Crystal record: NiPbBr6 (R-3)

NiPbBr6 was derived from NiPbF6 (R-3) by replacing F by Br.

How was it computed?
VASP relaxed the cell in r2SCAN, with PBE PAW potentials (Ni, Br, Pb_d), a 520 eV cutoff, Gaussian smearing of 0.02 eV. A copy was also relaxed with the hybrid HSE06 (VASP) and PBEsol (VASP).

Computing times, on virtual CPUs of a shared Intel Xeon server
Method | k-points | One run
r2SCAN (VASP) | 5×5×5 | not given
r2SCAN (GPAW) | 5×5×5 | 8.9 min on 8 CPUs
PBEsol (VASP) | 5×5×5 | not given
SCAN (GPAW) | 5×5×5 | 11 min on 2 CPUs
revPBE0 (VASP) | 3×3×3 | not given
HSE06 (VASP) | 3×3×3 | not given
PBEsol+DMFT (w2dynamics) | 6×6×6 | not given
One run is the wall time to compute the 8-atom cell from scratch, at fixed geometry with those k-points, plus any analysis of its bands, orbitals and charges, which differs between methods. Semilocal runs correct the energies, forces and stresses of HSE06 (VASP) for a coarse k-mesh, and a single run's time leaves them out. DMFT's k-points and times are for primitive cells, which can have fewer atoms, and one run covers its bands and all the iterations of its loop.

The properties listed below are for a state with no moment on Ni. Spin-orbit coupling is left out of the properties listed below, though the crystal holds Pb. The formation energy's elemental references include the Br2 molecule. The HSE06 k-mesh is coarse, which can put its gap about 0.05 eV off.

Where are the atoms?
The crystal is trigonal (R-3). Its primitive cell in POSCAR format:
NiPbBr6
1.0
3.2693 1.8875 6.2055
-3.2693 1.8875 6.2055
0 -3.775 6.2055
Br Ni Pb
6 1 1
Direct
0.1056 0.47 0.7018
0.8944 0.53 0.2982
0.47 0.7018 0.1056
0.53 0.2982 0.8944
0.7018 0.1056 0.47
0.2982 0.8944 0.53
0.5 0.5 0.5
0 0 0

What does the calculation predict?
Band gap (eV): r2SCAN gives 0.13, HSE06 gives 0.76, PBEsol gives 0.00
Formation energy (eV/atom): r2SCAN gives −0.644, HSE06 gives −0.505, PBEsol gives −0.559
Volume per atom (Å³): r2SCAN gives 28.72, HSE06 gives 29.44, PBEsol gives 27.16
Bulk modulus (GPa): r2SCAN gives 27, PBEsol gives 30
Harmonic-mean electron mass (m_e): HSE06 gives 0.509
Harmonic-mean hole mass (m_e): HSE06 gives 1.18

revPBE0 typically makes a semiconductor's gap 0.6 eV too wide. The hybrid revPBE0 in the program VASP disagrees on the band gap, giving 1.30 eV. Dynamical mean-field theory (PBEsol+DMFT in w2dynamics; U = 8.9 eV and J = 0.93 eV on Ni d; a static U of 3 eV on Br p) describes the paramagnet at 600 K. Such results depend on U and J, and some true Mott insulators stay metals. The paramagnet is a semimetal, or has a gap too narrow to survive at this temperature. It has no large unscreened d moment.

What is known of its stability?
At 0 K, PBEsol finds no imaginary vibration at the zone centre.